Relaxed structures: Nb6C3N

One point defect at a time was put into Nb6C3N: C vacancy (site 2 of 3); C-on-N antisite; Nb vacancy (site 1 of 2). The perfect cell has 40 atoms. Its lattice was held, and the atoms relaxed.

Nb6C3N (R3), relaxed in r2SCAN+D3(BJ):
{"group": "R3", "cell": {"a": 5.405, "c": 15.074}, "sites": [["C", "3a", 0, 0, 0.0909], ["C", "3a", 0, 0, 0.5909], ["C", "3a", 0, 0, 0.9095], ["N", "3a", 0, 0, 0.4086], ["Nb", "9b", 0.0015, 0.3266, 0.0001], ["Nb", "9b", 0.0021, 0.677, 0.4999]]}

A neutral C vacancy (site 2 of 3) in Nb6C3N (R3), 40-atom cell, relaxed in r2SCAN:
{"group": "R3", "cell": {"a": 10.854, "c": 15.123}, "sites": [["C", "3a", 0, 0, 0.0911], ["C", "3a", 0, 0, 0.9098], ["C", "9b", 0.0003, 0.4997, 0.5909], ["C", "9b", 0.0011, 0.4996, 0.9089], ["C", "9b", 0.166, 0.8309, 0.4235], ["N", "3a", 0, 0, 0.4172], ["N", "9b", 0.0012, 0.5016, 0.4087], ["Nb", "9b", 0.0033, 0.8348, 0.3338], ["Nb", "9b", 0.0036, 0.1661, 0.5001], ["Nb", "9b", 0.0046, 0.6692, 0.833], ["Nb", "9b", 0.0059, 0.3348, 0.3337], ["Nb", "9b", 0.0063, 0.1703, 0.833], ["Nb", "9b", 0.1613, 0.6685, 0.3319], ["Nb", "9b", 0.1628, 0.1624, 0.9998], ["Nb", "9b", 0.1657, 0.4939, 0.8333]]}

A neutral C vacancy (site 2 of 3) in Nb6C3N (R3), 40-atom cell, relaxed in PBEsol:
{"group": "R3", "cell": {"a": 10.766, "c": 15.059}, "sites": [["C", "3a", 0, 0, 0.0905], ["C", "3a", 0, 0, 0.9103], ["C", "9b", 0.0003, 0.4999, 0.5906], ["C", "9b", 0.0006, 0.4994, 0.9093], ["C", "9b", 0.1662, 0.8309, 0.423], ["N", "3a", 0, 0, 0.4168], ["N", "9b", 0.0011, 0.5014, 0.4092], ["Nb", "9b", 0.0034, 0.166, 0.4997], ["Nb", "9b", 0.0038, 0.835, 0.3338], ["Nb", "9b", 0.0049, 0.6696, 0.8329], ["Nb", "9b", 0.0058, 0.3349, 0.3336], ["Nb", "9b", 0.0066, 0.1707, 0.833], ["Nb", "9b", 0.1621, 0.6688, 0.3322], ["Nb", "9b", 0.163, 0.1621, 0.9998], ["Nb", "9b", 0.1658, 0.4937, 0.8333]]}

A neutral C vacancy (site 2 of 3) in Nb6C3N (R3), 40-atom cell, relaxed in r2SCAN+D3(BJ):
{"group": "R3", "cell": {"a": 10.81, "c": 15.074}, "sites": [["C", "3a", 0, 0, 0.091], ["C", "3a", 0, 0, 0.91], ["C", "9b", 0.0003, 0.4998, 0.5908], ["C", "9b", 0.0011, 0.4996, 0.909], ["C", "9b", 0.1661, 0.8308, 0.4233], ["N", "3a", 0, 0, 0.4172], ["N", "9b", 0.0013, 0.5016, 0.4088], ["Nb", "9b", 0.0033, 0.8348, 0.3338], ["Nb", "9b", 0.0036, 0.1661, 0.5002], ["Nb", "9b", 0.0045, 0.6692, 0.8329], ["Nb", "9b", 0.0056, 0.3347, 0.3337], ["Nb", "9b", 0.0061, 0.1701, 0.833], ["Nb", "9b", 0.1619, 0.6683, 0.3317], ["Nb", "9b", 0.1631, 0.1626, 0.9998], ["Nb", "9b", 0.1657, 0.494, 0.8333]]}

A neutral C-on-N antisite in Nb6C3N (R3), 40-atom cell, relaxed in r2SCAN:
{"group": "R3", "cell": {"a": 10.854, "c": 15.123}, "sites": [["C", "3a", 0, 0, 0.0913], ["C", "3a", 0, 0, 0.4099], ["C", "3a", 0, 0, 0.5912], ["C", "3a", 0, 0, 0.9095], ["C", "9b", 0.0005, 0.5001, 0.9094], ["C", "9b", 0.0007, 0.4995, 0.5908], ["C", "9b", 0.1664, 0.832, 0.4241], ["N", "9b", 0.1663, 0.8329, 0.7416], ["Nb", "9b", 0.0013, 0.1634, 0.5], ["Nb", "9b", 0.004, 0.8332, 0.3338], ["Nb", "9b", 0.0047, 0.3344, 0.3335], ["Nb", "9b", 0.0055, 0.1703, 0.8329], ["Nb", "9b", 0.0056, 0.6712, 0.8336], ["Nb", "9b", 0.1627, 0.1621, 0.0001], ["Nb", "9b", 0.1653, 0.4944, 0.8333], ["Nb", "9b", 0.166, 0.67, 0.3328]]}

A neutral C-on-N antisite in Nb6C3N (R3), 40-atom cell, relaxed in PBEsol:
{"group": "R3", "cell": {"a": 10.766, "c": 15.059}, "sites": [["C", "3a", 0, 0, 0.0908], ["C", "3a", 0, 0, 0.4104], ["C", "3a", 0, 0, 0.5907], ["C", "3a", 0, 0, 0.9099], ["C", "9b", 0.0005, 0.5002, 0.9098], ["C", "9b", 0.0007, 0.4997, 0.5905], ["C", "9b", 0.1665, 0.8321, 0.4236], ["N", "9b", 0.1664, 0.8329, 0.7421], ["Nb", "9b", 0.0011, 0.1632, 0.5], ["Nb", "9b", 0.0041, 0.8332, 0.3338], ["Nb", "9b", 0.0048, 0.3345, 0.3335], ["Nb", "9b", 0.0058, 0.1707, 0.8329], ["Nb", "9b", 0.0058, 0.6715, 0.8335], ["Nb", "9b", 0.1627, 0.1618, 0.0001], ["Nb", "9b", 0.1655, 0.4942, 0.8333], ["Nb", "9b", 0.1659, 0.67, 0.3328]]}

A neutral C-on-N antisite in Nb6C3N (R3), 40-atom cell, relaxed in r2SCAN+D3(BJ):
{"group": "R3", "cell": {"a": 10.81, "c": 15.074}, "sites": [["C", "3a", 0, 0, 0.0912], ["C", "3a", 0, 0, 0.4101], ["C", "3a", 0, 0, 0.5911], ["C", "3a", 0, 0, 0.9097], ["C", "9b", 0.0005, 0.5001, 0.9095], ["C", "9b", 0.0007, 0.4996, 0.5907], ["C", "9b", 0.1664, 0.832, 0.4239], ["N", "9b", 0.1663, 0.8329, 0.7417], ["Nb", "9b", 0.0013, 0.1636, 0.5], ["Nb", "9b", 0.0038, 0.8332, 0.3338], ["Nb", "9b", 0.0045, 0.3344, 0.3335], ["Nb", "9b", 0.0053, 0.1701, 0.8329], ["Nb", "9b", 0.0054, 0.6711, 0.8336], ["Nb", "9b", 0.1629, 0.1623, 0.0001], ["Nb", "9b", 0.1653, 0.4946, 0.8333], ["Nb", "9b", 0.166, 0.6698, 0.3328]]}

A neutral Nb vacancy (site 1 of 2) in Nb6C3N (R3), 40-atom cell, relaxed in r2SCAN:
39
Lattice="5.427 3.1333 -5.0411 -5.427 3.1333 -5.0411 0 6.2666 5.0411" pbc="T T T"
C -0.006 6.251 -8.724
Nb 0.962 4.708 -7.561
Nb 0.853 7.828 -7.538
N -2.714 4.688 -6.177
N 2.737 4.728 -6.163
N -0.009 9.384 -6.183
Nb 1.776 3.167 -5.034
Nb -0.894 4.668 -5.034
Nb -3.61 6.275 -5.02
Nb 1.895 6.343 -5.014
Nb -0.963 7.841 -5.041
Nb -0.876 10.992 -5.046
C -0.005 6.274 -3.907
C -0.01 3.147 -3.655
C -2.725 7.827 -3.677
C 2.705 7.864 -3.648
Nb 3.667 6.284 -2.571
Nb -1.854 3.087 -2.529
Nb 3.585 3.091 -2.518
Nb 0.869 4.794 -2.517
Nb -1.763 6.257 -2.466
Nb -4.53 7.725 -2.523
Nb 0.85 7.829 -2.533
Nb -1.851 9.443 -2.528
Nb 3.556 9.425 -2.51
C -2.69 4.669 -1.377
C 2.691 4.705 -1.357
C -0.009 9.422 -1.354
N 0.031 6.29 -1.186
Nb -0.851 1.54 0.033
Nb -3.547 6.183 -0.033
Nb 1.778 6.237 -0.003
Nb -0.834 7.853 -0.033
Nb -3.65 9.382 0.001
C 0.011 3.174 1.139
C -2.689 7.794 1.131
C 2.708 7.837 1.127
Nb 0.936 7.832 2.519
C -0.007 6.248 3.655

A neutral Nb vacancy (site 1 of 2) in Nb6C3N (R3), 40-atom cell, relaxed in PBEsol:
39
Lattice="5.383 3.1079 -5.0195 -5.383 3.1079 -5.0195 0 6.2158 5.0195" pbc="T T T"
C -0.003 6.203 -8.692
Nb 0.958 4.67 -7.528
Nb 0.849 7.779 -7.511
N -2.691 4.651 -6.159
N 2.711 4.682 -6.15
N -0.005 9.311 -6.17
Nb 1.758 3.142 -5.014
Nb -0.887 4.626 -5.011
Nb -3.578 6.227 -5.001
Nb 1.876 6.288 -4.995
Nb -0.952 7.78 -5.021
Nb -0.867 10.905 -5.026
C -0.002 6.222 -3.878
C -2.699 7.765 -3.668
C -0.01 3.119 -3.646
C 2.689 7.794 -3.646
Nb 3.638 6.228 -2.55
Nb -1.838 3.06 -2.51
Nb 3.559 3.061 -2.508
Nb 0.855 4.75 -2.494
Nb -1.745 6.212 -2.462
Nb -4.501 7.67 -2.517
Nb 0.847 7.755 -2.518
Nb -1.833 9.37 -2.514
Nb 3.529 9.352 -2.505
C -2.667 4.639 -1.36
C 2.675 4.664 -1.345
C -0.007 9.343 -1.342
N 0.019 6.226 -1.172
Nb -0.85 1.525 0.028
Nb -3.524 6.135 -0.031
Nb 1.766 6.182 -0.004
Nb -0.83 7.786 -0.03
Nb -3.624 9.31 0
C -0.001 3.157 1.127
C -2.671 7.74 1.133
C 2.687 7.773 1.129
Nb 0.937 7.769 2.509
C -0.008 6.201 3.647

A neutral Nb vacancy (site 1 of 2) in Nb6C3N (R3), 40-atom cell, relaxed in r2SCAN+D3(BJ):
39
Lattice="5.4052 3.1207 -5.0246 -5.4052 3.1207 -5.0246 0 6.2414 5.0246" pbc="T T T"
C -0.005 6.228 -8.698
Nb 0.957 4.69 -7.536
Nb 0.853 7.8 -7.515
N -2.703 4.67 -6.159
N -0.008 9.347 -6.167
N 2.725 4.708 -6.146
Nb 1.77 3.153 -5.018
Nb -0.891 4.65 -5.018
Nb -3.598 6.249 -5.005
Nb 1.886 6.315 -4.998
Nb -0.957 7.81 -5.025
Nb -0.873 10.947 -5.029
C -0.005 6.248 -3.891
C -2.713 7.795 -3.667
C -0.01 3.133 -3.646
C 2.697 7.832 -3.641
Nb 3.651 6.259 -2.562
Nb -1.844 3.076 -2.519
Nb 3.572 3.08 -2.509
Nb 0.865 4.77 -2.506
Nb -1.757 6.232 -2.457
Nb -4.512 7.699 -2.516
Nb 0.849 7.795 -2.522
Nb -1.841 9.403 -2.519
Nb 3.544 9.386 -2.503
C -2.676 4.65 -1.367
C 2.681 4.686 -1.35
C -0.008 9.382 -1.347
N 0.026 6.256 -1.177
Nb -0.85 1.538 0.031
Nb -3.535 6.16 -0.033
Nb 1.768 6.211 -0.001
Nb -0.833 7.817 -0.031
Nb -3.634 9.347 0.001
C 0.005 3.172 1.129
C -2.68 7.765 1.129
C 2.697 7.804 1.125
Nb 0.933 7.8 2.511
C -0.007 6.224 3.646
